Relaxed structures: GeSi3

In GeSi3, one Si atom in 27 (next to 1 Ge and 3 Si) was replaced by Mg, Al or P. All runs used one cell of 36 atoms, in which the atoms and the lattice relaxed.

GeSi3 (P3m1), relaxed in RPBE (VASP):
{"group": "P3m1", "cell": {"a": 3.928, "c": 6.474}, "sites": [["Ge", "1b", "1/3", "2/3", 0.5629], ["Si", "1b", "1/3", "2/3", 0.9427], ["Si", "1c", "2/3", "1/3", 0.0626], ["Si", "1c", "2/3", "1/3", 0.4318]]}

Mg substituting for Si (next to 1 Ge and 3 Si) in GeSi3 (P3m1), 1 in 27, relaxed in r2SCAN (our DFT code):
{"group": "R3m", "cell": {"a": 11.63, "c": 19.379}, "sites": [["Ge", "3a", 0, 0, 0.0373], ["Ge", "3a", 0, 0, 0.3683], ["Ge", "3a", 0, 0, 0.7019], ["Ge", "18c", 0.0034, 0.3363, 0.7009], ["Mg", "3a", 0, 0, 0.9073], ["Si", "3a", 0, 0, 0.2429], ["Si", "3a", 0, 0, 0.5762], ["Si", "9b", 0.2121, 0.4242, 0.5285], ["Si", "9b", 0.2197, 0.1099, 0.0809], ["Si", "9b", 0.2199, 0.4398, 0.4093], ["Si", "9b", 0.2215, 0.4431, 0.8691], ["Si", "9b", 0.2219, 0.4438, 0.2015], ["Si", "9b", 0.2221, 0.4442, 0.0785], ["Si", "18c", 0.0001, 0.333, 0.9095]]}

Mg substituting for Si (next to 1 Ge and 3 Si) in GeSi3 (P3m1), 1 in 27, relaxed in PBEsol (our DFT code):
{"group": "R3m", "cell": {"a": 11.613, "c": 19.332}, "sites": [["Ge", "3a", 0, 0, 0.0363], ["Ge", "3a", 0, 0, 0.3684], ["Ge", "3a", 0, 0, 0.7022], ["Ge", "18c", 0.0036, 0.3367, 0.701], ["Mg", "3a", 0, 0, 0.9055], ["Si", "3a", 0, 0, 0.2428], ["Si", "3a", 0, 0, 0.5764], ["Si", "9b", 0.2116, 0.4233, 0.5284], ["Si", "9b", 0.2193, 0.1097, 0.0809], ["Si", "9b", 0.2198, 0.4396, 0.4091], ["Si", "9b", 0.2216, 0.4432, 0.8692], ["Si", "9b", 0.2219, 0.4438, 0.2019], ["Si", "9b", 0.2222, 0.4443, 0.0788], ["Si", "18c", 0.0002, 0.3338, 0.5763]]}

Mg substituting for Si (next to 1 Ge and 3 Si) in GeSi3 (P3m1), 1 in 27, relaxed in RPBE (VASP):
{"group": "R3m", "cell": {"a": 11.816, "c": 19.61}, "sites": [["Ge", "3a", 0, 0, 0.0364], ["Ge", "3a", 0, 0, 0.3683], ["Ge", "3a", 0, 0, 0.7025], ["Ge", "18c", 0.0034, 0.3363, 0.7009], ["Mg", "3a", 0, 0, 0.9055], ["Si", "3a", 0, 0, 0.242], ["Si", "3a", 0, 0, 0.5759], ["Si", "9b", 0.212, 0.424, 0.5292], ["Si", "9b", 0.2196, 0.1098, 0.0812], ["Si", "9b", 0.2197, 0.4394, 0.4101], ["Si", "9b", 0.2215, 0.4429, 0.8692], ["Si", "9b", 0.222, 0.444, 0.2017], ["Si", "9b", 0.2222, 0.4444, 0.079], ["Si", "18c", 0.0003, 0.3336, 0.2421]]}

Al substituting for Si (next to 1 Ge and 3 Si) in GeSi3 (P3m1), 1 in 27, relaxed in r2SCAN (our DFT code):
{"group": "R3m", "cell": {"a": 11.635, "c": 19.217}, "sites": [["Al", "3a", 0, 0, 0.9084], ["Ge", "3a", 0, 0, 0.0361], ["Ge", "3a", 0, 0, 0.3679], ["Ge", "3a", 0, 0, 0.7017], ["Ge", "18c", 0.0012, 0.3341, 0.7007], ["Si", "3a", 0, 0, 0.2419], ["Si", "3a", 0, 0, 0.5756], ["Si", "9b", 0.2195, 0.439, 0.5332], ["Si", "9b", 0.2212, 0.4424, 0.4109], ["Si", "9b", 0.2214, 0.1107, 0.0791], ["Si", "9b", 0.2216, 0.4431, 0.8689], ["Si", "9b", 0.2219, 0.4439, 0.2015], ["Si", "9b", 0.222, 0.4441, 0.0779], ["Si", "18c", 0.0005, 0.3326, 0.575]]}

Al substituting for Si (next to 1 Ge and 3 Si) in GeSi3 (P3m1), 1 in 27, relaxed in PBEsol (our DFT code):
{"group": "R3m", "cell": {"a": 11.619, "c": 19.167}, "sites": [["Al", "3a", 0, 0, 0.9081], ["Ge", "3a", 0, 0, 0.0361], ["Ge", "3a", 0, 0, 0.3679], ["Ge", "3a", 0, 0, 0.7017], ["Ge", "18c", 0.0013, 0.3342, 0.7006], ["Si", "3a", 0, 0, 0.2417], ["Si", "3a", 0, 0, 0.5755], ["Si", "9b", 0.2195, 0.439, 0.5332], ["Si", "9b", 0.2212, 0.4424, 0.4108], ["Si", "9b", 0.2214, 0.1107, 0.0793], ["Si", "9b", 0.2215, 0.4431, 0.8691], ["Si", "9b", 0.2219, 0.4439, 0.2016], ["Si", "9b", 0.2221, 0.4441, 0.078], ["Si", "18c", 0.0006, 0.3326, 0.5749]]}

Al substituting for Si (next to 1 Ge and 3 Si) in GeSi3 (P3m1), 1 in 27, relaxed in RPBE (VASP):
{"group": "R3m", "cell": {"a": 11.809, "c": 19.467}, "sites": [["Al", "3a", 0, 0, 0.9074], ["Ge", "3a", 0, 0, 0.0356], ["Ge", "3a", 0, 0, 0.3679], ["Ge", "3a", 0, 0, 0.7019], ["Ge", "18c", 0.0013, 0.3341, 0.7007], ["Si", "3a", 0, 0, 0.2412], ["Si", "3a", 0, 0, 0.5751], ["Si", "9b", 0.2195, 0.4389, 0.5334], ["Si", "9b", 0.2211, 0.4422, 0.4115], ["Si", "9b", 0.2212, 0.1106, 0.0797], ["Si", "9b", 0.2216, 0.4431, 0.869], ["Si", "9b", 0.222, 0.444, 0.2016], ["Si", "9b", 0.2221, 0.4441, 0.0784], ["Si", "18c", 0.0005, 0.3325, 0.5743]]}

P substituting for Si (next to 1 Ge and 3 Si) in GeSi3 (P3m1), 1 in 27, relaxed in r2SCAN (our DFT code):
{"group": "R3m", "cell": {"a": 11.622, "c": 19.041}, "sites": [["Ge", "3a", 0, 0, 0.035], ["Ge", "3a", 0, 0, 0.3676], ["Ge", "3a", 0, 0, 0.7018], ["Ge", "18c", 0.0005, 0.3327, 0.3683], ["P", "3a", 0, 0, 0.9076], ["Si", "3a", 0, 0, 0.2412], ["Si", "3a", 0, 0, 0.5754], ["Si", "9b", 0.2214, 0.1107, 0.2007], ["Si", "9b", 0.2215, 0.1107, 0.7449], ["Si", "9b", 0.2215, 0.1108, 0.5348], ["Si", "9b", 0.2215, 0.4431, 0.7428], ["Si", "9b", 0.2216, 0.1108, 0.4111], ["Si", "9b", 0.2219, 0.4438, 0.5357], ["Si", "18c", 0.0009, 0.3339, 0.9085]]}

P substituting for Si (next to 1 Ge and 3 Si) in GeSi3 (P3m1), 1 in 27, relaxed in PBEsol (our DFT code):
{"group": "R3m", "cell": {"a": 11.611, "c": 18.976}, "sites": [["Ge", "3a", 0, 0, 0.035], ["Ge", "3a", 0, 0, 0.3676], ["Ge", "3a", 0, 0, 0.7018], ["Ge", "18c", 0.0006, 0.3326, 0.3684], ["P", "3a", 0, 0, 0.9075], ["Si", "3a", 0, 0, 0.241], ["Si", "3a", 0, 0, 0.5753], ["Si", "9b", 0.2213, 0.1106, 0.2006], ["Si", "9b", 0.2214, 0.1107, 0.745], ["Si", "9b", 0.2214, 0.1107, 0.5349], ["Si", "9b", 0.2215, 0.443, 0.7427], ["Si", "9b", 0.2215, 0.1108, 0.4112], ["Si", "9b", 0.2221, 0.4441, 0.536], ["Si", "18c", 0.0011, 0.3341, 0.9084]]}

P substituting for Si (next to 1 Ge and 3 Si) in GeSi3 (P3m1), 1 in 27, relaxed in RPBE (VASP):
{"group": "R3m", "cell": {"a": 11.803, "c": 19.289}, "sites": [["Ge", "3a", 0, 0, 0.0352], ["Ge", "3a", 0, 0, 0.3677], ["Ge", "3a", 0, 0, 0.702], ["Ge", "18c", 0.0005, 0.3325, 0.3683], ["P", "3a", 0, 0, 0.9068], ["Si", "3a", 0, 0, 0.2406], ["Si", "3a", 0, 0, 0.575], ["Si", "9b", 0.2213, 0.1107, 0.5351], ["Si", "9b", 0.2215, 0.443, 0.7432], ["Si", "9b", 0.2215, 0.1108, 0.2006], ["Si", "9b", 0.2215, 0.1108, 0.4118], ["Si", "9b", 0.2216, 0.4431, 0.5358], ["Si", "9b", 0.2218, 0.1109, 0.7455], ["Si", "18c", 0.0008, 0.334, 0.9079]]}
